Relaxed structures: TiNiCuAl

The outermost plane of Al on both faces of a (110) film of TiNiCuAl was replaced by Co, Ir or Pt. The film has 16 atoms in its cell. They relaxed, at the in-plane lattice that an earlier step gave it.

A (110) film of TiNiCuAl, about 8 Å thick, relaxed in PBEsol:
16
Lattice="5.8878 0 0 0 4.1633 0 0 0 19.2467" pbc="T T F"
Ti 2.979 2.082 6.449
Al 5.848 2.082 6.516
Cu 1.485 0 6.553
Ni 4.409 0 6.692
Ni 1.528 2.082 8.488
Cu 4.367 2.082 8.537
Al 2.937 0 8.632
Ti 5.886 0 8.587
Al 5.881 2.082 10.615
Cu 1.423 0 10.71
Ti 2.942 2.082 10.66
Ni 4.472 0 10.758
Ni 1.465 2.082 12.555
Al 2.904 0 12.731
Cu 4.428 2.082 12.694
Ti 0.035 0 12.797

A (110) film of TiNiCuAl, about 8 Å thick, relaxed in r2SCAN:
16
Lattice="5.8878 0 0 0 4.1633 0 0 0 19.2467" pbc="T T F"
Ti 2.981 2.082 6.429
Cu 1.479 0 6.528
Al 5.846 2.082 6.507
Ni 4.414 0 6.672
Ni 1.525 2.082 8.487
Cu 4.369 2.082 8.537
Ti 0 0 8.581
Al 2.937 0 8.614
Al 5.881 2.082 10.633
Cu 1.425 0 10.709
Ti 2.944 2.082 10.666
Ni 4.469 0 10.76
Ni 1.47 2.082 12.575
Al 2.902 0 12.74
Cu 4.423 2.082 12.719
Ti 0.037 0 12.818

A (110) film of TiNiCuAl, about 8 Å thick, with Co for the outermost Al, spin-polarized, relaxed in PBEsol:
16
Lattice="5.8878 0 0 0 4.1633 0 0 0 19.3472" pbc="T T F"
Cu 0.994 0 5.941
Ni 4.475 0 6.739
Ti 2.472 2.082 6.739
Co 0.177 2.082 6.824
Ti 0.285 0 8.367
Cu 4.43 2.082 8.616
Al 3.058 0 8.673
Ni 1.773 2.082 8.928
Ni 4.717 0 10.419
Cu 1.486 0 10.731
Al 0.114 2.082 10.674
Ti 3.229 2.082 10.98
Co 3.121 0 12.523
Ti 5.416 0 12.608
Ni 1.531 2.082 12.608
Cu 3.938 2.082 13.406

A (110) film of TiNiCuAl, about 8 Å thick, with Co for the outermost Al, spin-polarized, relaxed in r2SCAN (doubtful):
16
Lattice="5.8878 0 0 0 4.1633 0 0 0 19.3472" pbc="T T F"
Cu 1.057 0 5.955
Ni 4.447 0 6.72
Co 0.054 2.082 6.691
Ti 2.578 2.082 6.72
Ti 0.263 0 8.378
Cu 4.456 2.082 8.637
Al 3.059 0 8.674
Ni 1.749 2.082 8.876
Ni 4.693 0 10.471
Cu 1.512 0 10.71
Al 0.115 2.082 10.673
Ti 3.206 2.082 10.969
Ti 5.522 0 12.627
Ni 1.504 2.082 12.627
Co 2.998 0 12.656
Cu 4 2.082 13.392

A (110) film of TiNiCuAl, about 8 Å thick, with Ir for the outermost Al, relaxed in PBEsol:
16
Lattice="5.8878 0 0 0 4.1633 0 0 0 19.3472" pbc="T T F"
Cu 1.358 0 5.995
Ni 4.252 0 6.556
Ti 2.678 2.082 6.709
Ir 0.05 2.082 6.766
Ti 0.166 0 8.276
Al 3.038 0 8.631
Cu 4.36 2.082 8.804
Ni 1.762 2.082 8.897
Cu 1.416 0 10.544
Ni 4.706 0 10.45
Al 0.094 2.082 10.717
Ti 3.11 2.082 11.071
Ir 2.994 0 12.581
Ti 5.622 0 12.638
Ni 1.309 2.082 12.791
Cu 4.302 2.082 13.352

A (110) film of TiNiCuAl, about 8 Å thick, with Ir for the outermost Al, relaxed in r2SCAN:
16
Lattice="5.8878 0 0 0 4.1633 0 0 0 19.3472" pbc="T T F"
Cu 1.311 0 5.907
Ni 4.25 0 6.55
Ir 0.045 2.082 6.729
Ti 2.659 2.082 6.692
Ti 0.19 0 8.255
Al 3.057 0 8.63
Cu 4.377 2.082 8.8
Ni 1.773 2.082 8.895
Cu 1.433 0 10.547
Ni 4.717 0 10.452
Al 0.113 2.082 10.717
Ti 3.134 2.082 11.092
Ir 2.989 0 12.618
Ti 5.603 0 12.655
Ni 1.306 2.082 12.798
Cu 4.255 2.082 13.44

A (110) film of TiNiCuAl, about 8 Å thick, with Pt for the outermost Al, relaxed in PBEsol:
16
Lattice="5.8878 0 0 0 4.1633 0 0 0 19.3472" pbc="T T F"
Cu 1.513 0 6.299
Ni 4.225 0 6.549
Ti 2.909 2.082 6.633
Pt 5.887 2.082 6.777
Ti 0.045 0 8.37
Al 2.964 0 8.606
Ni 1.701 2.082 8.841
Cu 4.307 2.082 8.831
Cu 1.363 0 10.516
Ni 4.645 0 10.506
Al 0.02 2.082 10.742
Ti 2.989 2.082 10.977
Pt 2.943 0 12.57
Ti 5.853 0 12.714
Ni 1.281 2.082 12.799
Cu 4.457 2.082 13.048

A (110) film of TiNiCuAl, about 8 Å thick, with Pt for the outermost Al, relaxed in r2SCAN:
16
Lattice="5.8878 0 0 0 4.1633 0 0 0 19.3472" pbc="T T F"
Cu 1.498 0 6.254
Ni 4.219 0 6.539
Ti 2.896 2.082 6.612
Pt 5.887 2.082 6.746
Ti 0.059 0 8.366
Al 2.97 0 8.601
Ni 1.704 2.082 8.842
Cu 4.317 2.082 8.822
Cu 1.373 0 10.525
Ni 4.648 0 10.505
Al 0.027 2.082 10.746
Ti 3.003 2.082 10.981
Pt 2.943 0 12.601
Ti 5.84 0 12.735
Ni 1.276 2.082 12.809
Cu 4.442 2.082 13.093
